Pd3Ga2 (I4/mmm)

This crystal was built from Pd3Al2 (I4/mmm) by replacing Al by Ga.

Structure relaxed by r2SCAN in our DFT code. Also run on that structure: RPA@r2SCAN (VASP). Relaxed separately: the hybrid HSE06 (our DFT code) and PBEsol (our DFT code).

Computing times, on virtual CPUs of a shared AMD EPYC server
Method | k-points | One run
r2SCAN (our DFT code) | 12×12×12 | 46 s on 1 CPU
PBEsol (our DFT code) | 12×12×12 | 33 s on 1 CPU
LAK (VASP) | 12×12×12 | not given
SCAN+rVV10 (VASP) | 12×12×12 | not given
HSE06 (our DFT code) | 10×10×10 | 42 s on 8 CPUs
RPA@r2SCAN (VASP) | n/a | not given
PBEsol+DMFT (w2dynamics) | 12×12×12 | not given
One run is the wall time to compute the 5-atom cell from scratch, at fixed geometry with those k-points, plus any analysis of its bands, orbitals and charges, which differs between methods. The RPA's time for a cell covers about twenty starts of its program, on the primitive cell and several k-meshes, which count as one run. DMFT's k-points and times are for primitive cells, which can have fewer atoms, and one run covers its bands and all the iterations of its loop.

The RPA's numerical error is about 5 meV per atom in a crystal with a clear gap and 15 in one without, or at times three times that, so it doesn't resolve smaller differences. HSE06 tends to make a metal's bands too wide and its moments too large, so a GGA is often nearer to measurement. The density of states is a broadened average over interpolated bands, and can be 20% or more from the value at the Fermi level itself.

{"space_group": "I4/mmm (No. 139)", "abc_angstrom": [3.09, 3.09, 15.252], "angles": [90, 90, 90], "sites": [["Ga", "4e", 0, 0, 0.3963], ["Pd", "2a", 0, 0, 0], ["Pd", "4e", 0, 0, 0.1889]]}

Property | r2SCAN | HSE06 | PBEsol | RPA@r2SCAN
Formation energy (eV/atom) | −0.590 | −0.773 | −0.609 | −0.632
Volume per atom (Å³) | 14.56 | 14.62 | 14.33 | n/a
Bulk modulus (GPa) | n/a | n/a | 170 | n/a
Density of states at E_F (states/eV per atom) | 0.31 | 0.26 | 0.33 | n/a
Highest phonon at Γ (cm⁻¹) | 202 | 196 | 206 | n/a

It has no band gap in r2SCAN, and the states at the Fermi level are mainly Pd d and Ga p. It has none in HSE06 either. Dynamical mean-field theory (PBEsol+DMFT in w2dynamics; U = 5.1 eV and J = 0.7 eV on Pd d) describes the paramagnet at 600 K. Such results depend on U and J. The paramagnet is a Fermi liquid. It has a mass enhancement of 1.0 and no large unscreened d moment.

At 0 K, r2SCAN finds no imaginary vibration at the zone centre.